Relaxed structures from a DFT study of interstitial Cr in HfO2 (Pca21)

They can include metastable forms and reference structures, such as a clean host or a free molecule. Learned potentials proposed many of the starting structures, and made any amorphous part.

A periodic cell (CrHf32O64, charge +4, atomic moments summing to 1.8 μB), relaxed in r2SCAN:
97
Lattice="10.4923 0 0 5.2462 -10.0601 0 5.2462 0 -10.1175" pbc="T T T"
Hf 18.533 -6.275 -10.093
Hf 13.317 -6.22 -10.087
Hf 10.675 -3.827 -10.099
Hf 8.081 -1.178 -10.112
Hf 13.309 -1.187 -10.082
O 9.267 -4.885 -8.861
O 14.519 -4.802 -8.863
O 14.558 -9.865 -8.832
O 19.992 -9.886 -8.809
O 17.181 -5.264 -8.832
O 11.904 -5.204 -8.843
O 6.748 -0.176 -8.845
O 11.876 -0.208 -8.832
O 16.289 -7.751 -8.479
O 5.998 -2.935 -8.376
O 8.587 -2.258 -8.399
O 11.111 -7.843 -8.332
O 13.738 -7.157 -8.292
O 11.181 -2.868 -8.294
O 13.857 -2.148 -8.3
O 8.564 -7.399 -8.191
Hf 15.506 -6.107 -7.592
Hf 10.392 -5.981 -7.609
Hf 7.701 -3.889 -7.604
Hf 12.938 -3.808 -7.589
Hf 5.135 -1.381 -7.571
Hf 12.942 -8.877 -7.528
Hf 10.179 -1.232 -7.53
Hf 17.576 -8.824 -7.45
Cr 9.768 -8.693 -7.372
O 8.632 -9.869 -6.479
O 11.108 -9.768 -6.51
O 16.444 -10.011 -6.269
O 6.439 -5.168 -6.303
O 11.714 -5.176 -6.3
O 9.09 -4.908 -6.32
O 14.316 -4.788 -6.3
O 8.621 -0.097 -6.338
O 9.801 -7.398 -6.028
O 14.982 -7.242 -5.906
O 7.048 -2.723 -5.946
O 12.37 -2.768 -5.834
O 9.735 -2.289 -5.755
O 4.53 -2.142 -5.782
O 7.032 -7.776 -5.689
O 12.396 -7.823 -5.71
Hf 8.027 -6.164 -5.037
Hf 13.348 -6.197 -5.046
Hf 10.717 -3.856 -4.999
Hf 5.418 -3.843 -5.043
Hf 13.292 -1.219 -4.98
Hf 8.071 -1.364 -4.876
Hf 15.8 -8.695 -4.766
Hf 10.736 -8.681 -4.679
O 6.74 -0.112 -3.854
O 9.375 -9.957 -3.827
O 6.721 -5.223 -3.774
O 11.979 -5.235 -3.768
O 9.316 -4.878 -3.784
O 14.601 -4.877 -3.758
O 11.996 -0.125 -3.796
O 14.61 -9.997 -3.726
O 8.906 -7.395 -3.534
O 14.097 -7.39 -3.415
O 6.119 -2.796 -3.353
O 11.31 -2.86 -3.273
O 3.427 -2.242 -3.29
O 8.704 -2.269 -3.15
O 6.148 -7.816 -3.119
O 11.444 -7.795 -3.058
Hf 7.831 -8.904 -2.54
Hf 13.09 -8.936 -2.465
Hf 10.378 -6.152 -2.471
Hf 7.744 -3.896 -2.462
Hf 13.024 -3.885 -2.49
Hf 5.149 -1.222 -2.532
Hf 10.429 -1.244 -2.466
Hf 5.124 -6.178 -2.447
O 9.165 -9.901 -1.286
O 9.142 -4.865 -1.259
O 1.329 -0.218 -1.294
O 6.549 -0.24 -1.3
O 14.432 -9.903 -1.202
O 11.776 -5.265 -1.237
O 6.499 -5.204 -1.233
O 3.862 -4.902 -1.235
O 9.76 -7.248 -0.808
O 1.937 -2.859 -0.757
O 4.567 -2.209 -0.791
O 12.474 -7.965 -0.669
O 7.225 -7.902 -0.714
O 4.552 -7.252 -0.719
O 7.192 -2.858 -0.69
O 9.827 -2.185 -0.673
Hf 5.525 -8.942 -0.114
Hf 10.66 -8.937 -0.072
Hf 10.714 -3.884 -0.022

A periodic cell (CrHf32O64, charge +2, atomic moments summing to 1.8 μB), relaxed in r2SCAN:
97
Lattice="10.4923 0 0 5.2462 -10.0601 0 5.2462 0 -10.1175" pbc="T T T"
Hf 10.659 -8.868 -10.081
Hf 16.23 -8.884 -10.078
Hf 18.562 -6.159 -10.111
Hf 10.671 -3.836 -10.115
Hf 8.078 -1.283 -10.099
Hf 13.366 -1.202 -10.103
Cr 13.75 -8.638 -9.883
O 12.34 -9.867 -9.006
O 14.847 -9.967 -8.947
O 14.534 -4.852 -8.852
O 20.006 -9.978 -8.813
O 11.902 -5.198 -8.841
O 17.161 -5.176 -8.842
O 9.287 -4.812 -8.846
O 12.162 -0.104 -8.83
O 13.783 -7.282 -8.409
O 6.015 -2.753 -8.39
O 16.524 -7.836 -8.295
O 8.597 -7.208 -8.346
O 11.224 -2.828 -8.336
O 8.596 -2.178 -8.307
O 13.839 -2.228 -8.29
O 11.172 -7.841 -8.233
Hf 10.289 -6.177 -7.569
Hf 15.585 -6.193 -7.593
Hf 12.919 -3.861 -7.554
Hf 7.702 -3.846 -7.578
Hf 10.354 -1.198 -7.555
Hf 18.259 -8.833 -7.491
Hf 5.015 -1.286 -7.456
Hf 12.854 -8.748 -7.305
O 6.383 -0.141 -6.362
O 9.019 -9.924 -6.263
O 14.274 -9.906 -6.345
O 6.428 -5.233 -6.32
O 11.679 -5.225 -6.303
O 14.32 -4.85 -6.322
O 9.043 -4.84 -6.305
O 11.658 -0.168 -6.321
O 14.908 -7.273 -5.9
O 9.707 -7.24 -5.805
O 12.361 -2.865 -5.785
O 7.088 -2.828 -5.823
O 9.746 -2.197 -5.784
O 7.109 -7.876 -5.741
O 4.473 -2.22 -5.724
O 12.303 -7.841 -5.6
Hf 15.855 -8.888 -5.081
Hf 8.016 -1.198 -5.054
Hf 10.567 -8.892 -4.993
Hf 8.021 -6.198 -5.03
Hf 13.279 -6.151 -5.009
Hf 5.409 -3.889 -5.029
Hf 10.626 -3.863 -5.033
Hf 13.22 -1.212 -5.016
O 9.221 -9.891 -3.763
O 14.493 -9.87 -3.808
O 6.644 -5.204 -3.786
O 11.87 -5.239 -3.77
O 9.268 -4.864 -3.784
O 14.511 -4.847 -3.788
O 6.616 -0.202 -3.826
O 11.841 -0.206 -3.814
O 5.924 -7.877 -3.292
O 8.578 -7.222 -3.256
O 13.839 -7.203 -3.267
O 11.191 -2.853 -3.26
O 5.948 -2.845 -3.25
O 8.567 -2.171 -3.273
O 11.157 -7.935 -3.177
O 3.311 -2.181 -3.226
Hf 7.631 -8.909 -2.625
Hf 12.966 -8.904 -2.575
Hf 5.074 -6.209 -2.503
Hf 10.315 -6.224 -2.517
Hf 12.923 -3.866 -2.529
Hf 7.694 -3.831 -2.53
Hf 5.073 -1.181 -2.525
Hf 10.315 -1.16 -2.525
O 8.983 -9.85 -1.266
O 6.461 -5.177 -1.269
O 3.835 -4.827 -1.268
O 9.111 -4.826 -1.283
O 1.176 -0.159 -1.271
O 6.515 -0.232 -1.277
O 14.333 -9.847 -1.246
O 11.688 -5.243 -1.246
O 7.147 -7.776 -0.814
O 12.514 -7.829 -0.801
O 9.805 -2.19 -0.756
O 4.59 -7.164 -0.698
O 1.913 -2.887 -0.749
O 7.197 -2.869 -0.704
O 4.559 -2.17 -0.748
O 9.753 -7.278 -0.629
Hf 8.023 -6.035 -0.026
Hf 10.679 -3.855 -0.007

A periodic cell (CrHf32O64, charge +2, atomic moments summing to 3.5 μB), relaxed in r2SCAN:
97
Lattice="10.4923 0 0 5.2462 -10.0601 0 5.2462 0 -10.1175" pbc="T T T"
Hf 10.614 -8.875 -10.083
Hf 16.261 -8.87 -10.084
Hf 18.576 -6.145 -10.107
Hf 15.93 -3.859 -10.114
Hf 10.649 -3.808 -10.108
Hf 8.007 -1.268 -10.063
Hf 13.339 -1.206 -10.107
Cr 13.757 -8.567 -9.925
O 14.65 -9.896 -8.868
O 17.16 -5.211 -8.854
O 14.52 -4.851 -8.859
O 19.82 -9.882 -8.823
O 11.898 -5.169 -8.842
O 9.292 -4.826 -8.848
O 6.67 -0.223 -8.784
O 12.024 -0.155 -8.83
O 13.761 -7.288 -8.436
O 11.181 -7.886 -8.285
O 16.517 -7.863 -8.295
O 8.594 -7.2 -8.323
O 5.971 -2.862 -8.32
O 11.216 -2.82 -8.317
O 8.587 -2.192 -8.301
O 13.847 -2.19 -8.303
Hf 10.308 -6.2 -7.568
Hf 15.578 -6.201 -7.599
Hf 7.697 -3.869 -7.567
Hf 5.078 -1.2 -7.562
Hf 18.257 -8.867 -7.512
Hf 12.935 -3.826 -7.546
Hf 10.334 -1.186 -7.549
Hf 12.837 -8.903 -7.408
O 9.068 -9.899 -6.279
O 14.287 -9.911 -6.313
O 6.434 -5.239 -6.333
O 11.693 -5.219 -6.318
O 9.065 -4.855 -6.316
O 14.323 -4.859 -6.338
O 6.405 -0.184 -6.266
O 11.683 -0.179 -6.323
O 14.968 -7.251 -5.882
O 9.755 -7.224 -5.79
O 7.147 -2.87 -5.776
O 12.391 -2.863 -5.771
O 4.519 -2.202 -5.775
O 9.773 -2.191 -5.777
O 7.15 -7.895 -5.738
O 12.352 -7.873 -5.713
Hf 15.877 -8.889 -5.083
Hf 5.406 -3.869 -5.06
Hf 10.613 -8.885 -4.99
Hf 8.034 -6.202 -5.04
Hf 13.283 -6.182 -5.048
Hf 10.643 -3.868 -5.042
Hf 8.027 -1.205 -5.027
Hf 13.279 -1.205 -5.04
O 9.252 -9.882 -3.754
O 14.526 -9.874 -3.794
O 6.648 -5.21 -3.795
O 11.891 -5.234 -3.792
O 9.271 -4.85 -3.792
O 14.519 -4.846 -3.805
O 6.65 -0.192 -3.783
O 11.874 -0.212 -3.81
O 5.938 -7.876 -3.296
O 8.594 -7.214 -3.257
O 13.848 -7.205 -3.283
O 5.951 -2.834 -3.257
O 11.201 -7.906 -3.201
O 11.197 -2.86 -3.247
O 3.332 -2.179 -3.238
O 8.585 -2.159 -3.237
Hf 7.641 -8.893 -2.636
Hf 12.991 -8.903 -2.576
Hf 7.688 -3.829 -2.559
Hf 5.077 -6.199 -2.525
Hf 10.333 -6.212 -2.523
Hf 12.934 -3.87 -2.546
Hf 5.073 -1.183 -2.515
Hf 10.337 -1.166 -2.514
O 14.332 -9.862 -1.253
O 6.451 -5.154 -1.276
O 11.715 -5.228 -1.261
O 3.846 -4.81 -1.271
O 9.108 -4.782 -1.293
O 6.511 -0.217 -1.268
O 8.988 -9.815 -1.23
O 1.194 -0.12 -1.249
O 12.518 -7.849 -0.767
O 7.135 -7.727 -0.816
O 4.572 -7.173 -0.719
O 9.817 -7.201 -0.67
O 1.911 -2.873 -0.742
O 7.18 -2.863 -0.711
O 9.823 -2.159 -0.707
O 4.537 -2.131 -0.716
Hf 7.996 -5.949 -0.036

A periodic cell (CrHf32O64), relaxed in r2SCAN:
97
Lattice="10.4923 0 0 5.2462 -10.0601 0 5.2462 0 -10.1175" pbc="T T T"
Hf 10.679 -8.861 -10.09
Hf 16.086 -8.898 -10.064
Hf 18.531 -6.187 -10.113
Hf 13.245 -6.117 -10.103
Hf 10.659 -3.846 -10.098
Hf 8.073 -1.255 -10.106
Hf 13.332 -1.181 -10.109
Cr 13.675 -8.614 -9.897
O 12.198 -9.99 -8.983
O 14.731 -9.951 -8.854
O 19.914 -9.923 -8.822
O 11.883 -5.205 -8.821
O 17.148 -5.182 -8.84
O 9.275 -4.826 -8.842
O 14.532 -4.808 -8.838
O 12.061 -0.165 -8.812
O 13.855 -7.221 -8.363
O 6.008 -2.766 -8.372
O 11.177 -7.843 -8.265
O 16.513 -7.846 -8.301
O 8.587 -7.203 -8.326
O 11.221 -2.84 -8.317
O 8.606 -2.198 -8.31
O 13.836 -2.196 -8.286
Hf 10.305 -6.184 -7.568
Hf 15.573 -6.189 -7.59
Hf 7.702 -3.851 -7.574
Hf 12.932 -3.853 -7.559
Hf 10.359 -1.189 -7.551
Hf 18.24 -8.86 -7.535
Hf 12.927 -8.824 -7.453
Hf 5.035 -1.238 -7.5
O 6.421 -0.166 -6.353
O 9.051 -9.895 -6.285
O 14.311 -9.9 -6.308
O 6.437 -5.216 -6.312
O 11.687 -5.213 -6.302
O 9.054 -4.838 -6.305
O 14.319 -4.845 -6.312
O 11.691 -0.179 -6.307
O 7.143 -7.877 -5.776
O 9.749 -7.216 -5.791
O 14.98 -7.239 -5.848
O 12.388 -2.855 -5.775
O 7.125 -2.836 -5.802
O 4.509 -2.204 -5.763
O 9.768 -2.194 -5.77
O 12.355 -7.852 -5.681
Hf 15.891 -8.883 -5.068
Hf 10.625 -8.883 -5.024
Hf 8.031 -6.207 -5.034
Hf 13.289 -6.185 -5.023
Hf 5.417 -3.876 -5.025
Hf 10.647 -3.865 -5.029
Hf 8.033 -1.188 -5.043
Hf 13.255 -1.185 -5.021
O 9.276 -9.895 -3.785
O 14.517 -9.872 -3.792
O 6.669 -5.202 -3.779
O 11.902 -5.227 -3.777
O 9.284 -4.861 -3.779
O 14.545 -4.862 -3.778
O 6.648 -0.19 -3.814
O 11.88 -0.202 -3.794
O 5.929 -7.871 -3.327
O 8.585 -7.229 -3.28
O 13.835 -7.208 -3.255
O 11.192 -2.855 -3.253
O 5.96 -2.834 -3.258
O 3.33 -2.2 -3.255
O 8.57 -2.173 -3.257
O 11.182 -7.911 -3.221
Hf 7.658 -8.891 -2.525
Hf 12.955 -8.894 -2.544
Hf 5.09 -6.226 -2.493
Hf 10.295 -6.237 -2.503
Hf 12.934 -3.87 -2.527
Hf 7.696 -3.836 -2.509
Hf 5.074 -1.169 -2.518
Hf 10.322 -1.16 -2.529
O 9.047 -9.905 -1.255
O 6.42 -5.139 -1.267
O 3.805 -4.844 -1.259
O 9.091 -4.835 -1.269
O 1.164 -0.165 -1.279
O 6.509 -0.233 -1.27
O 14.33 -9.85 -1.247
O 11.674 -5.236 -1.248
O 7.033 -7.697 -0.924
O 12.452 -7.839 -0.786
O 1.897 -2.872 -0.76
O 4.556 -2.204 -0.753
O 9.715 -7.277 -0.714
O 4.534 -7.178 -0.7
O 7.189 -2.857 -0.694
O 9.792 -2.178 -0.741
Hf 10.66 -3.855 -0.011

A periodic cell (CrHf32O64, atomic moments summing to 1.7 μB), relaxed in r2SCAN:
97
Lattice="10.4923 0 0 5.2462 -10.0601 0 5.2462 0 -10.1175" pbc="T T T"
Hf 10.666 -8.856 -10.082
Hf 16.023 -8.909 -10.095
Hf 18.528 -6.189 -10.115
Hf 13.274 -6.093 -10.112
Hf 10.662 -3.852 -10.101
Hf 8.098 -1.262 -10.09
Hf 13.323 -1.176 -10.108
Cr 13.453 -8.714 -9.87
O 14.667 -9.951 -8.85
O 6.851 -0.025 -8.907
O 19.849 -9.896 -8.828
O 11.892 -5.205 -8.834
O 17.141 -5.193 -8.847
O 9.275 -4.835 -8.848
O 14.528 -4.804 -8.849
O 12.002 -0.175 -8.832
O 6.001 -2.788 -8.351
O 11.173 -7.855 -8.264
O 16.478 -7.871 -8.311
O 8.572 -7.196 -8.316
O 13.822 -7.187 -8.318
O 11.224 -2.846 -8.31
O 8.616 -2.217 -8.304
O 13.839 -2.179 -8.281
Hf 18.223 -8.871 -7.563
Hf 10.311 -6.188 -7.573
Hf 15.562 -6.205 -7.599
Hf 7.696 -3.865 -7.575
Hf 12.944 -3.852 -7.566
Hf 10.352 -1.192 -7.555
Hf 5.064 -1.195 -7.539
Hf 12.927 -8.85 -7.415
O 9.06 -9.881 -6.3
O 14.324 -9.908 -6.293
O 6.44 -5.22 -6.318
O 11.698 -5.213 -6.31
O 9.065 -4.837 -6.311
O 14.331 -4.836 -6.313
O 6.423 -0.168 -6.313
O 11.701 -0.185 -6.317
O 7.148 -7.882 -5.785
O 9.76 -7.203 -5.786
O 14.989 -7.237 -5.834
O 12.403 -2.859 -5.774
O 7.149 -2.848 -5.79
O 4.533 -2.186 -5.78
O 9.783 -2.191 -5.763
O 12.359 -7.846 -5.673
Hf 15.9 -8.887 -5.071
Hf 10.628 -8.871 -5.021
Hf 8.031 -6.203 -5.048
Hf 13.299 -6.179 -5.03
Hf 5.422 -3.867 -5.039
Hf 10.658 -3.866 -5.034
Hf 8.042 -1.195 -5.026
Hf 13.279 -1.186 -5.044
O 9.274 -9.887 -3.794
O 14.534 -9.872 -3.784
O 6.672 -5.21 -3.784
O 11.91 -5.22 -3.781
O 9.285 -4.851 -3.785
O 14.551 -4.86 -3.782
O 6.657 -0.184 -3.796
O 11.897 -0.198 -3.803
O 5.945 -7.874 -3.326
O 8.592 -7.222 -3.289
O 11.201 -2.85 -3.25
O 5.973 -2.839 -3.264
O 3.344 -2.193 -3.263
O 11.183 -7.91 -3.208
O 13.837 -7.202 -3.248
O 8.585 -2.167 -3.241
Hf 7.674 -8.887 -2.571
Hf 12.962 -8.889 -2.532
Hf 5.092 -6.226 -2.492
Hf 10.307 -6.225 -2.508
Hf 12.946 -3.862 -2.527
Hf 7.695 -3.838 -2.521
Hf 5.089 -1.165 -2.527
Hf 10.341 -1.154 -2.512
O 9.111 -9.891 -1.281
O 14.339 -9.855 -1.252
O 11.688 -5.231 -1.256
O 6.437 -5.148 -1.267
O 3.817 -4.839 -1.262
O 9.099 -4.817 -1.274
O 6.511 -0.228 -1.267
O 1.211 -0.142 -1.274
O 7.013 -7.689 -0.925
O 12.421 -7.858 -0.759
O 1.903 -2.869 -0.758
O 4.568 -2.203 -0.755
O 4.51 -7.179 -0.704
O 9.711 -7.238 -0.717
O 7.196 -2.861 -0.694
O 9.808 -2.161 -0.721
Hf 10.674 -3.848 -0.006

A periodic cell (CrHf32O64, atomic moments summing to 3.4 μB), relaxed in r2SCAN:
97
Lattice="10.4923 0 0 5.2462 -10.0601 0 5.2462 0 -10.1175" pbc="T T T"
Hf 10.695 -8.878 -10.073
Hf 16.1 -8.904 -10.111
Hf 18.547 -6.182 -10.108
Hf 13.272 -6.032 -10.11
Hf 10.651 -3.824 -10.1
Hf 15.931 -3.849 -10.111
Hf 8.047 -1.188 -10.086
Cr 13.565 -8.526 -9.977
O 14.576 -9.895 -8.875
O 17.144 -5.219 -8.852
O 19.783 -9.864 -8.849
O 11.872 -5.201 -8.826
O 9.271 -4.827 -8.848
O 14.515 -4.806 -8.847
O 6.609 -0.296 -8.768
O 11.955 -0.194 -8.845
O 11.144 -7.893 -8.252
O 16.476 -7.889 -8.304
O 8.565 -7.183 -8.293
O 5.946 -2.887 -8.285
O 11.206 -2.844 -8.292
O 8.587 -2.197 -8.303
O 13.826 -2.169 -8.288
O 13.805 -7.175 -8.241
Hf 18.223 -8.882 -7.569
Hf 10.306 -6.183 -7.569
Hf 15.558 -6.21 -7.591
Hf 7.686 -3.866 -7.576
Hf 12.941 -3.846 -7.562
Hf 5.069 -1.189 -7.573
Hf 10.32 -1.179 -7.572
Hf 12.855 -8.892 -7.485
O 9.072 -9.888 -6.318
O 14.302 -9.895 -6.327
O 6.453 -5.233 -6.313
O 11.701 -5.218 -6.306
O 9.074 -4.841 -6.316
O 14.331 -4.833 -6.31
O 6.419 -0.18 -6.273
O 11.698 -0.192 -6.337
O 7.171 -7.905 -5.769
O 9.777 -7.202 -5.776
O 15.021 -7.214 -5.8
O 7.165 -2.864 -5.768
O 12.407 -2.867 -5.766
O 4.541 -2.189 -5.76
O 9.789 -2.177 -5.766
O 12.386 -7.874 -5.717
Hf 15.892 -8.892 -5.094
Hf 8.038 -6.205 -5.052
Hf 13.297 -1.199 -5.062
Hf 10.642 -8.871 -5.017
Hf 13.306 -6.191 -5.037
Hf 5.422 -3.871 -5.043
Hf 10.66 -3.862 -5.037
Hf 8.036 -1.188 -5.039
O 9.267 -9.888 -3.811
O 14.533 -9.874 -3.804
O 6.679 -5.222 -3.777
O 11.915 -5.223 -3.782
O 9.288 -4.853 -3.793
O 14.556 -4.861 -3.776
O 6.661 -0.184 -3.786
O 11.886 -0.221 -3.82
O 5.946 -7.888 -3.339
O 8.609 -7.227 -3.28
O 5.968 -2.846 -3.25
O 11.204 -7.901 -3.212
O 13.849 -7.204 -3.245
O 11.2 -2.864 -3.236
O 3.341 -2.184 -3.25
O 8.588 -2.159 -3.236
Hf 7.663 -8.902 -2.633
Hf 12.984 -8.896 -2.546
Hf 5.108 -6.228 -2.49
Hf 10.323 -6.208 -2.51
Hf 12.95 -3.863 -2.519
Hf 7.695 -3.834 -2.526
Hf 5.086 -1.163 -2.528
Hf 10.339 -1.164 -2.52
O 9.135 -9.862 -1.315
O 14.369 -9.858 -1.272
O 11.709 -5.229 -1.255
O 6.436 -5.127 -1.265
O 3.834 -4.833 -1.257
O 9.117 -4.788 -1.289
O 1.241 -0.155 -1.274
O 6.538 -0.231 -1.276
O 7.027 -7.674 -0.971
O 12.464 -7.871 -0.752
O 4.539 -7.187 -0.686
O 9.773 -7.2 -0.676
O 1.916 -2.86 -0.725
O 7.189 -2.855 -0.689
O 4.548 -2.155 -0.723
O 9.82 -2.15 -0.702
Hf 8.084 -1.173 0.001

A periodic cell (CrHf32O64, charge +6), relaxed in r2SCAN:
97
Lattice="10.4923 0 0 5.2462 -10.0601 0 5.2462 0 -10.1175" pbc="T T T"
Hf 13.345 -6.206 -10.082
Hf 10.676 -3.827 -10.071
Hf 13.329 -1.213 -10.082
O 14.549 -4.791 -8.867
O 14.583 -9.886 -8.829
O 20.095 -9.941 -8.759
O 17.233 -5.303 -8.821
O 11.951 -5.192 -8.823
O 9.319 -5.005 -8.84
O 6.776 -0.199 -8.835
O 11.935 -0.188 -8.824
O 16.284 -7.715 -8.511
O 8.626 -2.336 -8.483
O 6.056 -2.988 -8.44
O 11.08 -7.881 -8.322
O 13.756 -7.147 -8.291
O 11.208 -2.851 -8.307
O 13.951 -2.134 -8.292
O 8.561 -7.66 -8.243
Hf 15.513 -6.074 -7.586
Hf 10.504 -6.018 -7.565
Hf 7.741 -3.93 -7.607
Hf 12.964 -3.772 -7.595
Hf 12.947 -8.866 -7.539
Hf 5.271 -1.496 -7.506
Hf 10.114 -1.287 -7.501
Hf 17.364 -8.853 -7.364
Cr 9.613 -8.798 -7.42
O 11.002 -9.679 -6.575
O 8.56 -9.82 -6.492
O 8.47 -0.191 -6.374
O 6.455 -5.132 -6.286
O 11.754 -5.145 -6.282
O 9.108 -4.979 -6.323
O 14.331 -4.768 -6.294
O 16.275 -10.001 -6.218
O 9.752 -7.464 -6.108
O 6.919 -2.602 -6.101
O 14.979 -7.252 -5.929
O 12.325 -2.72 -5.891
O 9.623 -2.377 -5.796
O 4.476 -2.115 -5.755
O 7.019 -7.758 -5.656
O 12.356 -7.788 -5.746
Hf 13.372 -6.19 -5.048
Hf 8.026 -6.149 -5.006
Hf 5.42 -3.828 -5.034
Hf 10.723 -3.845 -4.994
Hf 13.248 -1.297 -4.858
Hf 8.007 -1.408 -4.84
Hf 10.72 -8.621 -4.655
Hf 15.77 -8.63 -4.654
O 9.379 -9.965 -3.858
O 6.731 -0.062 -3.877
O 6.728 -5.175 -3.759
O 11.992 -5.215 -3.769
O 9.332 -4.875 -3.777
O 14.616 -4.878 -3.751
O 11.997 -0.054 -3.793
O 14.592 -10.016 -3.721
O 8.993 -7.412 -3.586
O 14.179 -7.427 -3.46
O 6.244 -2.698 -3.466
O 11.416 -2.759 -3.376
O 3.505 -2.274 -3.271
O 8.774 -2.298 -3.158
O 11.509 -7.76 -3.065
O 6.223 -7.75 -3.078
Hf 7.875 -8.887 -2.533
Hf 13.115 -8.944 -2.455
Hf 10.397 -6.149 -2.471
Hf 13.039 -3.895 -2.493
Hf 5.194 -1.202 -2.546
Hf 10.444 -1.236 -2.462
Hf 5.154 -6.147 -2.418
Hf 7.779 -3.886 -2.443
O 9.21 -9.905 -1.304
O 9.169 -4.87 -1.26
O 1.369 -0.204 -1.302
O 6.589 -0.241 -1.31
O 14.461 -9.895 -1.164
O 11.806 -5.267 -1.242
O 6.517 -5.191 -1.213
O 3.876 -4.885 -1.228
O 9.769 -7.266 -0.84
O 1.933 -2.842 -0.813
O 4.601 -2.217 -0.823
O 12.489 -7.956 -0.676
O 7.258 -7.903 -0.686
O 4.564 -7.253 -0.725
O 7.202 -2.856 -0.692
O 9.837 -2.198 -0.697
Hf 5.58 -8.919 -0.126
Hf 10.687 -8.944 -0.084
Hf 13.294 -6.25 -0.021
Hf 10.731 -3.884 -0.046
Hf 2.868 -1.19 -0.029

A periodic cell (CrHf32O64, charge +1, atomic moments summing to 0.9 μB), relaxed in r2SCAN:
97
Lattice="10.4923 0 0 5.2462 -10.0601 0 5.2462 0 -10.1175" pbc="T T T"
Hf 10.659 -8.866 -10.089
Hf 16.125 -8.891 -10.058
Hf 18.545 -6.175 -10.115
Hf 10.665 -3.845 -10.107
Hf 8.087 -1.27 -10.091
Hf 13.339 -1.19 -10.103
Cr 13.67 -8.644 -9.858
O 12.225 -9.975 -8.978
O 14.771 -9.982 -8.887
O 14.533 -4.825 -8.851
O 19.935 -9.94 -8.815
O 11.899 -5.202 -8.837
O 17.152 -5.186 -8.843
O 9.284 -4.828 -8.846
O 12.094 -0.143 -8.814
O 13.806 -7.236 -8.388
O 6.01 -2.77 -8.37
O 16.507 -7.85 -8.289
O 11.178 -7.85 -8.265
O 8.588 -7.208 -8.337
O 11.224 -2.839 -8.329
O 8.607 -2.201 -8.305
O 13.839 -2.208 -8.287
Hf 10.305 -6.19 -7.574
Hf 15.572 -6.193 -7.594
Hf 7.704 -3.856 -7.576
Hf 12.929 -3.857 -7.56
Hf 18.249 -8.852 -7.515
Hf 5.032 -1.25 -7.49
Hf 10.365 -1.201 -7.545
Hf 12.904 -8.819 -7.405
O 9.043 -9.907 -6.274
O 14.302 -9.903 -6.316
O 6.433 -5.226 -6.321
O 11.686 -5.217 -6.308
O 9.054 -4.841 -6.309
O 14.32 -4.849 -6.322
O 6.41 -0.163 -6.346
O 11.681 -0.176 -6.309
O 14.963 -7.244 -5.86
O 7.135 -7.881 -5.753
O 9.734 -7.227 -5.803
O 12.378 -2.857 -5.783
O 7.118 -2.84 -5.803
O 4.497 -2.209 -5.752
O 9.762 -2.195 -5.77
O 12.339 -7.849 -5.662
Hf 15.876 -8.885 -5.073
Hf 10.611 -8.882 -5.014
Hf 8.03 -6.2 -5.039
Hf 13.282 -6.176 -5.025
Hf 5.414 -3.881 -5.034
Hf 10.64 -3.866 -5.032
Hf 8.028 -1.193 -5.042
Hf 13.245 -1.197 -5.023
O 9.251 -9.882 -3.767
O 14.512 -9.87 -3.792
O 6.656 -5.202 -3.788
O 11.891 -5.227 -3.778
O 9.278 -4.86 -3.784
O 14.527 -4.851 -3.788
O 6.636 -0.193 -3.81
O 11.87 -0.197 -3.806
O 5.934 -7.873 -3.301
O 8.581 -7.218 -3.272
O 13.836 -7.204 -3.261
O 5.955 -2.836 -3.258
O 11.195 -2.848 -3.257
O 8.572 -2.168 -3.257
O 11.173 -7.913 -3.21
O 3.323 -2.184 -3.241
Hf 7.65 -8.894 -2.596
Hf 12.956 -8.894 -2.55
Hf 5.076 -6.213 -2.504
Hf 10.308 -6.228 -2.51
Hf 12.93 -3.865 -2.529
Hf 7.694 -3.831 -2.527
Hf 5.078 -1.173 -2.521
Hf 10.323 -1.157 -2.52
O 6.448 -5.165 -1.269
O 11.681 -5.234 -1.25
O 3.823 -4.835 -1.267
O 9.102 -4.816 -1.279
O 6.496 -0.224 -1.265
O 1.175 -0.143 -1.281
O 9.006 -9.866 -1.246
O 14.322 -9.849 -1.242
O 7.091 -7.744 -0.853
O 12.461 -7.833 -0.787
O 1.909 -2.874 -0.751
O 4.562 -2.19 -0.755
O 9.711 -7.272 -0.686
O 4.552 -7.175 -0.708
O 7.192 -2.864 -0.703
O 9.803 -2.172 -0.738
Hf 8.025 -6.057 -0.016
Hf 10.676 -3.845 -0.009
